Cubic ScTiCo2 from first principles

The starting structure is a calculated one from the Alexandria database (agm002184887).

How was it computed?
PBEsol: plane-wave DFT (our DFT code), gave the structure
MACE-MPA-0: machine-learned potential, relaxed for itself
r2SCAN: meta-GGA DFT (VASP), at the PBEsol geometry

Computing times, on virtual CPUs of a shared AMD EPYC server
Method | k-points | One run
PBEsol (our DFT code) | 11×11×11 | 24 s on 1 CPU
r2SCAN (VASP) | 11×11×11 | not given
MACE-MPA-0 | n/a | under 1 s on 1 CPU
One run is the wall time to compute the 4-atom cell from scratch, at fixed geometry with those k-points, plus any analysis of its bands, orbitals and charges, which differs between methods.

The density of states is a broadened average over interpolated bands, and can be 20% or more from the value at the Fermi level itself. Bulk ScTiCo2 was computed with parallel spins. At its relaxed geometry under PBEsol, one antiparallel start ends within 15 meV per magnetic atom, so the true order is left open.

Where are the atoms?
data_ScTiCo2
_symmetry_space_group_name_H-M 'Fm-3m'
_symmetry_Int_Tables_number 225
_cell_length_a 6.015
_cell_length_b 6.015
_cell_length_c 6.015
_cell_angle_alpha 90
_cell_angle_beta 90
_cell_angle_gamma 90
loop_
_atom_site_label
_atom_site_fract_x
_atom_site_fract_y
_atom_site_fract_z
Sc1 0 0 0
Ti1 0 0 0.5
Co1 0.25 0.25 0.25

What does the calculation predict?
Property | PBEsol | MACE-MPA-0 | r2SCAN
Formation energy (eV/atom) | −0.370 | −0.351 | n/a
Spin moment per atom (μB) | 0.22 | n/a | 0.27
Volume per atom (Å³) | 13.60 | 14.19 | n/a
Bulk modulus (GPa) | 149 | 150 | n/a
Density of states at E_F (states/eV per atom) | 0.70 | n/a | 0.37
Shear modulus (GPa) | 63 | 51 | n/a
Debye temperature from elasticity (K) | 438 | 398 | n/a
Highest phonon at Γ (cm⁻¹) | 292 | 266 | n/a

It has no band gap in PBEsol, and the states at the Fermi level are mainly Co d and Ti d. Local-orbital LDA in the program SIESTA disagrees on the density of states at E_F, giving 1.02 states/eV per atom. The hybrid HSE06 in our DFT code has no result, as its electronic state failed the program's own checks.

What is known of its stability?
At 0 K, PBEsol finds no imaginary vibration at the zone centre.